Relaxed structures: Y2TeS

In Y2TeS, every Y atom was replaced by Sc, La, Er or Lu. Each began in the structure of Y2TeS, and the atoms and the lattice relaxed within its symmetry.

Y2TeS (R-3m), relaxed in PBEsol (our DFT code):
{"group": "R-3m", "cell": {"a": 4.03, "c": 20.526}, "sites": [["S", "3b", 0, 0, 0.5], ["Te", "3a", 0, 0, 0], ["Y", "6c", 0, 0, 0.2343]]}

Y2TeS (R-3m), relaxed in vdW-DF3-opt1 (Quantum ESPRESSO):
{"group": "R-3m", "cell": {"a": 4.051, "c": 20.544}, "sites": [["S", "3b", 0, 0, 0.5], ["Te", "3a", 0, 0, 0], ["Y", "6c", 0, 0, 0.2345]]}

Sc2TeS (R-3m), relaxed in r2SCAN (VASP):
{"group": "R-3m", "cell": {"a": 3.886, "c": 19.616}, "sites": [["S", "3b", 0, 0, 0.5], ["Sc", "6c", 0, 0, 0.2326], ["Te", "3a", 0, 0, 0]]}

Sc2TeS (R-3m), relaxed in HSE06 (our DFT code):
{"group": "R-3m", "cell": {"a": 3.854, "c": 19.594}, "sites": [["S", "3b", 0, 0, 0.5], ["Sc", "6c", 0, 0, 0.232], ["Te", "3a", 0, 0, 0]]}

La2TeS (R-3m), relaxed in vdW-DF3-opt1 (Quantum ESPRESSO):
{"group": "R-3m", "cell": {"a": 4.285, "c": 21.681}, "sites": [["La", "6c", 0, 0, 0.2372], ["S", "3b", 0, 0, 0.5], ["Te", "3a", 0, 0, 0]]}

La2TeS (R-3m), relaxed in HSE06 (our DFT code):
{"group": "R-3m", "cell": {"a": 4.306, "c": 21.873}, "sites": [["La", "6c", 0, 0, 0.2361], ["S", "3b", 0, 0, 0.5], ["Te", "3a", 0, 0, 0]]}

Er2TeS (R-3m), spin-polarized, relaxed in HSE06 (our DFT code) (doubtful):
{"group": "R-3m", "cell": {"a": 4.025, "c": 20.621}, "sites": [["Er", "6c", 0, 0, 0.2337], ["S", "3b", 0, 0, 0.5], ["Te", "3a", 0, 0, 0]]}

Lu2TeS (R-3m), relaxed in r2SCAN (VASP):
{"group": "R-3m", "cell": {"a": 3.992, "c": 20.209}, "sites": [["Lu", "6c", 0, 0, 0.2331], ["S", "3b", 0, 0, 0.5], ["Te", "3a", 0, 0, 0]]}

Lu2TeS (R-3m), relaxed in HSE06 (our DFT code):
{"group": "R-3m", "cell": {"a": 3.985, "c": 20.308}, "sites": [["Lu", "6c", 0, 0, 0.233], ["S", "3b", 0, 0, 0.5], ["Te", "3a", 0, 0, 0]]}

Sc2TeS (R-3m), held on the lattice of Y2TeS, relaxed in PBEsol (our DFT code):
{"group": "R-3m", "cell": {"a": 4.03, "c": 20.527}, "sites": [["S", "3b", 0, 0, 0.5], ["Sc", "6c", 0, 0, 0.231], ["Te", "3a", 0, 0, 0]]}

Sc2TeS (R-3m), held on the lattice of Y2TeS, relaxed in HSE06 (our DFT code):
{"group": "R-3m", "cell": {"a": 4.065, "c": 20.761}, "sites": [["S", "3b", 0, 0, 0.5], ["Sc", "6c", 0, 0, 0.2305], ["Te", "3a", 0, 0, 0]]}
